Relaxed structures: Hf2Pt9Sb

One point defect at a time was put into Hf2Pt9Sb: Pt vacancy (site 1 of 4); Pt vacancy (site 2 of 4). The perfect cell has 24 atoms. Its lattice was held, and the atoms relaxed.

Hf2Pt9Sb (P4/mmm), relaxed in r2SCAN:
{"group": "P4/mmm", "cell": {"a": 4.014, "c": 12.136}, "sites": [["Hf", "2g", 0, 0, 0.3353], ["Pt", "1c", 0.5, 0.5, 0], ["Pt", "2e", 0, 0.5, 0.5], ["Pt", "2h", 0.5, 0.5, 0.3351], ["Pt", "4i", 0, 0.5, 0.1734], ["Sb", "1a", 0, 0, 0]]}

Hf2Pt9Sb (P4/mmm), relaxed in PBEsol:
{"group": "P4/mmm", "cell": {"a": 3.995, "c": 12.06}, "sites": [["Hf", "2g", 0, 0, 0.3353], ["Pt", "1c", 0.5, 0.5, 0], ["Pt", "2e", 0, 0.5, 0.5], ["Pt", "2h", 0.5, 0.5, 0.335], ["Pt", "4i", 0, 0.5, 0.173], ["Sb", "1a", 0, 0, 0]]}

A neutral Pt vacancy (site 1 of 4) in Hf2Pt9Sb (P4/mmm), 24-atom cell, relaxed in r2SCAN:
{"group": "I4/mmm", "cell": {"a": 5.677, "c": 24.271}, "sites": [["Hf", "8g", 0, 0.5, 0.1667], ["Pt", "2b", 0, 0, 0.5], ["Pt", "4e", 0, 0, 0.1656], ["Pt", "4e", 0, 0, 0.3314], ["Pt", "8f", 0.25, 0.25, 0.25], ["Pt", "16m", 0.2474, 0.2474, 0.4152], ["Sb", "4c", 0, 0.5, 0]]}

A neutral Pt vacancy (site 1 of 4) in Hf2Pt9Sb (P4/mmm), 24-atom cell, relaxed in PBEsol:
{"group": "I4/mmm", "cell": {"a": 5.649, "c": 24.119}, "sites": [["Hf", "8g", 0, 0.5, 0.1667], ["Pt", "2b", 0, 0, 0.5], ["Pt", "4e", 0, 0, 0.1657], ["Pt", "4e", 0, 0, 0.3316], ["Pt", "8f", 0.25, 0.25, 0.25], ["Pt", "16m", 0.2476, 0.2476, 0.4151], ["Sb", "4c", 0, 0.5, 0]]}

A neutral Pt vacancy (site 2 of 4) in Hf2Pt9Sb (P4/mmm), 24-atom cell, relaxed in r2SCAN:
{"group": "Fmmm", "cell": {"a": 8.029, "b": 8.029, "c": 24.271}, "sites": [["Hf", "16n", 0.2444, 0, 0.0807], ["Pt", "4b", 0, 0, 0.5], ["Pt", "8c", 0, 0.25, 0.25], ["Pt", "8e", 0.25, 0.25, 0], ["Pt", "8i", 0, 0, 0.1614], ["Pt", "8i", 0, 0, 0.3369], ["Pt", "16j", 0.25, 0.25, 0.1616], ["Pt", "16m", 0, 0.2484, 0.0811], ["Sb", "8d", 0.25, 0, 0.25]]}

A neutral Pt vacancy (site 2 of 4) in Hf2Pt9Sb (P4/mmm), 24-atom cell, relaxed in PBEsol:
{"group": "Fmmm", "cell": {"a": 7.989, "b": 7.989, "c": 24.119}, "sites": [["Hf", "16n", 0.2439, 0, 0.0806], ["Pt", "4b", 0, 0, 0.5], ["Pt", "8c", 0, 0.25, 0.25], ["Pt", "8e", 0.25, 0.25, 0], ["Pt", "8i", 0, 0, 0.1617], ["Pt", "8i", 0, 0, 0.3368], ["Pt", "16j", 0.25, 0.25, 0.1619], ["Pt", "16m", 0, 0.2493, 0.0813], ["Sb", "8d", 0.25, 0, 0.25]]}
